Crystal record: V3MnO4F4 (Ama2)

The starting structure is that of VOF (Ama2), with the V on one of its sites replaced by Mn.

Method
VASP relaxed the atoms and the lattice in PBE+U, with PBE PAW potentials (O, F, V_pv, Mn_pv), a 520 eV cutoff, Gaussian smearing of 0.05 eV, U = 3.25 eV on V d, U = 3.9 eV on Mn d and 2×5×5 k-points along the computed cell's own vectors. r2SCAN was run once at that geometry, with no U, from the same starting spins. The spins are collinear and spin–orbit coupling is left out, so no moment has an orbital part. An atom's moment is the part within a sphere round it, so the atoms' moments needn't add up to the cell's. In a test, such moments on V to Ni lay typically 0.2 to 0.4 μB from measured ordered moments. In a test, a search of spin orders like the one below ended with antiparallel spins for three in four known antiferromagnets, and with parallel ones for seven in eight ferromagnets.

Computing times, on virtual CPUs of a shared Intel Xeon server
Method | k-points | Work | Runs | Total CPU time
PBE+U (VASP) | 2×5×5 | 1 cell of 24 atoms, relaxed | 4 | 6.5 h
r2SCAN (VASP) | 2×5×5 | 1 cell of 24 atoms, fixed geometry | 1 | 2.4 h
A total includes any relaxation, mostly from another method's geometry, and further runs for band edges, spin states, other properties or references, whose cells and meshes can differ.

The PBE+U formation energy is against the pure elements, each relaxed by the same method but with no U on V or Mn. It includes the fitted corrections of Wang et al. (2021) that the Materials Project uses: −0.687 eV for each O, −0.462 eV for each F, −1.700 eV for each V and −1.668 eV for each Mn. In a test on known compounds, such values lay typically 0.05 eV per atom from measured enthalpies, and over 0.18 in one case of ten. It doesn't show whether the crystal is stable against other compounds.

Results
Net spin moment of the 24-atom cell: PBE+U gives 20.00 μB, r2SCAN gives 20.00 μB
Formation energy: PBE+U gives −2.751 eV/atom
Volume: PBE+U gives 11.56 Å³ per atom

In PBE+U the state given has parallel spins, and a gap at the computed k-points. Its spins started with sizes of 3 μB on V and 5 μB on Mn. The crystal was first relaxed from a start with parallel spins, and two other patterns of signs were then tried at that geometry. The first state is the one given. The nearest other had antiparallel spins that don't cancel, with a net moment of 4.00 μB for this cell, and lay 58 meV per atom of Mn or V above it. An order that wasn't tried may lie lower. The relaxation kept the symmetry of the atoms and their starting spins. Any distortions of under 0.02 Å were then averaged out.

Structure
The crystal is orthorhombic, Ama2 (No. 40), with a = 12.508 Å, b = 6.679 Å, c = 6.639 Å. These and the sites are of the conventional cell, and the computed one has 24 atoms.

Element | Site | Position | Spin moment in PBE+U (μB) | Spin moment in r2SCAN (μB)
O | 8c | 0.6253, 0.1752, 0.0035 | −0.09 | −0.08
O | 4b | 1/4, 0.0169, 0.6836 | −0.07 | −0.08
O | 4a | 0, 0, 0.3215 | −0.10 | −0.07
F | 8c | 0.1317, 0.2235, 0.9938 | 0.02 | 0.04
F | 4a | 0, 0, 0.7095 | 0.01 | 0.02
F | 4b | 1/4, 0.0381, 0.2892 | 0.00 | 0.01
V | 4b | 1/4, 0.0060, 0.9704 | 1.89 | 1.83
V | 8c | 0.1245, 0.0389, 0.4998 | 1.92 | 1.90
Mn | 4a | 0, 0, 0.0312 | 4.13 | 4.08